Relaxed structures: Y2InGaSe6

Hydrostatic pressure was applied to Y2InGaSe6. The atoms and the lattice relaxed at each pressure.

Y2InGaSe6 (P-6m2), at 2 GPa, relaxed in PBEsol (GPAW):
{"group": "P-6m2", "cell": {"a": 4.369, "c": 15.791}, "sites": [["Ga", "1f", "2/3", "1/3", 0.5], ["In", "1c", "1/3", "2/3", 0], ["Se", "1a", 0, 0, 0], ["Se", "1b", 0, 0, 0.5], ["Se", "2h", "1/3", "2/3", 0.1721], ["Se", "2i", "2/3", "1/3", 0.3412], ["Y", "2g", 0, 0, 0.2586]]}

Y2InGaSe6 (P-6m2), at 4 GPa, relaxed in PBEsol (GPAW):
{"group": "P-6m2", "cell": {"a": 4.333, "c": 15.635}, "sites": [["Ga", "1f", "2/3", "1/3", 0.5], ["In", "1c", "1/3", "2/3", 0], ["Se", "1a", 0, 0, 0], ["Se", "1b", 0, 0, 0.5], ["Se", "2h", "1/3", "2/3", 0.1719], ["Se", "2i", "2/3", "1/3", 0.3412], ["Y", "2g", 0, 0, 0.2584]]}

Y2InGaSe6 (P-6m2), at 6 GPa, relaxed in PBEsol (GPAW):
{"group": "P-6m2", "cell": {"a": 4.301, "c": 15.499}, "sites": [["Ga", "1f", "2/3", "1/3", 0.5], ["In", "1c", "1/3", "2/3", 0], ["Se", "1a", 0, 0, 0], ["Se", "1b", 0, 0, 0.5], ["Se", "2h", "1/3", "2/3", 0.1717], ["Se", "2i", "2/3", "1/3", 0.3412], ["Y", "2g", 0, 0, 0.2583]]}
